Relaxed structures: Zr2CS

In Zr2CS, one Zr atom in 16 was replaced by Sc, Ti or Hf. All runs used one cell of 32 atoms, in which the atoms and the lattice relaxed.

Sc substituting for Zr in Zr2CS (P63/mmc), 1 in 16, relaxed in r2SCAN (VASP):
{"group": "P3m1", "cell": {"a": 6.853, "c": 12.193}, "sites": [["C", "1b", "1/3", "2/3", 0.0003], ["C", "1b", "1/3", "2/3", 0.4992], ["C", "3d", 0.3333, 0.1666, 0.0004], ["C", "3d", 0.3338, 0.1669, 0.4996], ["S", "1a", 0, 0, 0.7499], ["S", "1c", "2/3", "1/3", 0.25], ["S", "3d", 0.0003, 0.5002, 0.75], ["S", "3d", 0.1663, 0.3327, 0.2501], ["Sc", "1a", 0, 0, 0.3972], ["Zr", "1a", 0, 0, 0.1008], ["Zr", "1c", "2/3", "1/3", 0.6017], ["Zr", "1c", "2/3", "1/3", 0.8999], ["Zr", "3d", 0.0005, 0.5002, 0.1008], ["Zr", "3d", 0.166, 0.332, 0.5997], ["Zr", "3d", 0.1667, 0.3334, 0.8997], ["Zr", "3d", 0.5006, 0.0012, 0.4]]}

Sc substituting for Zr in Zr2CS (P63/mmc), 1 in 16, relaxed in PBEsol (VASP):
{"group": "P3m1", "cell": {"a": 6.774, "c": 12.101}, "sites": [["C", "1b", "1/3", "2/3", 0.0003], ["C", "1b", "1/3", "2/3", 0.4993], ["C", "3d", 0.3333, 0.1666, 0.0004], ["C", "3d", 0.3336, 0.1668, 0.4994], ["S", "1a", 0, 0, 0.7499], ["S", "1c", "2/3", "1/3", 0.2501], ["S", "3d", 0.0003, 0.5002, 0.7499], ["S", "3d", 0.1661, 0.3322, 0.2503], ["Sc", "1a", 0, 0, 0.397], ["Zr", "1a", 0, 0, 0.1016], ["Zr", "1c", "2/3", "1/3", 0.6024], ["Zr", "1c", "2/3", "1/3", 0.899], ["Zr", "3d", 0.0004, 0.5002, 0.1017], ["Zr", "3d", 0.1661, 0.3321, 0.6006], ["Zr", "3d", 0.1667, 0.3334, 0.8988], ["Zr", "3d", 0.5005, 0.001, 0.399]]}

Ti substituting for Zr in Zr2CS (P63/mmc), 1 in 16, relaxed in r2SCAN (VASP):
{"group": "P3m1", "cell": {"a": 6.833, "c": 12.145}, "sites": [["C", "1b", "1/3", "2/3", 0.0006], ["C", "1b", "1/3", "2/3", 0.4989], ["C", "3d", 0.3263, 0.1632, 0.4967], ["C", "3d", 0.3337, 0.1669, 0.0008], ["S", "1a", 0, 0, 0.7496], ["S", "1c", "2/3", "1/3", 0.2502], ["S", "3d", 0.1636, 0.3272, 0.2528], ["S", "3d", 0.5004, 0.0007, 0.7491], ["Ti", "1a", 0, 0, 0.406], ["Zr", "1a", 0, 0, 0.1018], ["Zr", "1c", "2/3", "1/3", 0.5986], ["Zr", "1c", "2/3", "1/3", 0.8997], ["Zr", "3d", 0.0006, 0.5003, 0.1019], ["Zr", "3d", 0.1657, 0.3315, 0.5989], ["Zr", "3d", 0.1667, 0.3333, 0.8997], ["Zr", "3d", 0.5001, 0.0002, 0.3984]]}

Ti substituting for Zr in Zr2CS (P63/mmc), 1 in 16, relaxed in PBEsol (VASP):
{"group": "P3m1", "cell": {"a": 6.753, "c": 12.059}, "sites": [["C", "1b", "1/3", "2/3", 0.0008], ["C", "1b", "1/3", "2/3", 0.4991], ["C", "3d", 0.3261, 0.1631, 0.4964], ["C", "3d", 0.3338, 0.1669, 0.0008], ["S", "1a", 0, 0, 0.7496], ["S", "1c", "2/3", "1/3", 0.2504], ["S", "3d", 0.1632, 0.3263, 0.253], ["S", "3d", 0.5004, 0.0008, 0.749], ["Ti", "1a", 0, 0, 0.4047], ["Zr", "1a", 0, 0, 0.1024], ["Zr", "1c", "2/3", "1/3", 0.5993], ["Zr", "1c", "2/3", "1/3", 0.8988], ["Zr", "3d", 0.0001, 0.5001, 0.3975], ["Zr", "3d", 0.0005, 0.5003, 0.1029], ["Zr", "3d", 0.1658, 0.3316, 0.5998], ["Zr", "3d", 0.1667, 0.3334, 0.8988]]}

Hf substituting for Zr in Zr2CS (P63/mmc), 1 in 16, relaxed in r2SCAN (VASP):
{"group": "P3m1", "cell": {"a": 6.85, "c": 12.181}, "sites": [["C", "1b", "1/3", "2/3", 0.0004], ["C", "1b", "1/3", "2/3", 0.4998], ["C", "3d", 0.3296, 0.1648, 0.4984], ["C", "3d", 0.3335, 0.1667, 0.0002], ["Hf", "1a", 0, 0, 0.4008], ["S", "1a", 0, 0, 0.75], ["S", "1c", "2/3", "1/3", 0.25], ["S", "3d", 0.1655, 0.3311, 0.2513], ["S", "3d", 0.5002, 0.0005, 0.7497], ["Zr", "1a", 0, 0, 0.1005], ["Zr", "1c", "2/3", "1/3", 0.5995], ["Zr", "1c", "2/3", "1/3", 0.8996], ["Zr", "3d", 0.0001, 0.5, 0.3995], ["Zr", "3d", "1/6", 0.3333, 0.8997], ["Zr", "3d", 0.1668, 0.3336, 0.6002], ["Zr", "3d", 0.5001, 0.0002, 0.1007]]}

Hf substituting for Zr in Zr2CS (P63/mmc), 1 in 16, relaxed in PBEsol (VASP):
{"group": "P3m1", "cell": {"a": 6.771, "c": 12.097}, "sites": [["C", "1b", "1/3", "2/3", 0.0003], ["C", "1b", "1/3", "2/3", 0.4999], ["C", "3d", 0.3305, 0.1652, 0.4987], ["C", "3d", 0.3334, 0.1667, 0.0002], ["Hf", "1a", 0, 0, 0.3997], ["S", "1a", 0, 0, 0.75], ["S", "1c", "2/3", "1/3", 0.2501], ["S", "3d", 0.1656, 0.3313, 0.2511], ["S", "3d", 0.5002, 0.0004, 0.7498], ["Zr", "1a", 0, 0, 0.1013], ["Zr", "1c", "2/3", "1/3", 0.6006], ["Zr", "1c", "2/3", "1/3", 0.8987], ["Zr", "3d", 0.0001, 0.5001, 0.3986], ["Zr", "3d", 0.1667, 0.3334, 0.8988], ["Zr", "3d", 0.1667, 0.3335, 0.6012], ["Zr", "3d", 0.5001, 0.0002, 0.1016]]}
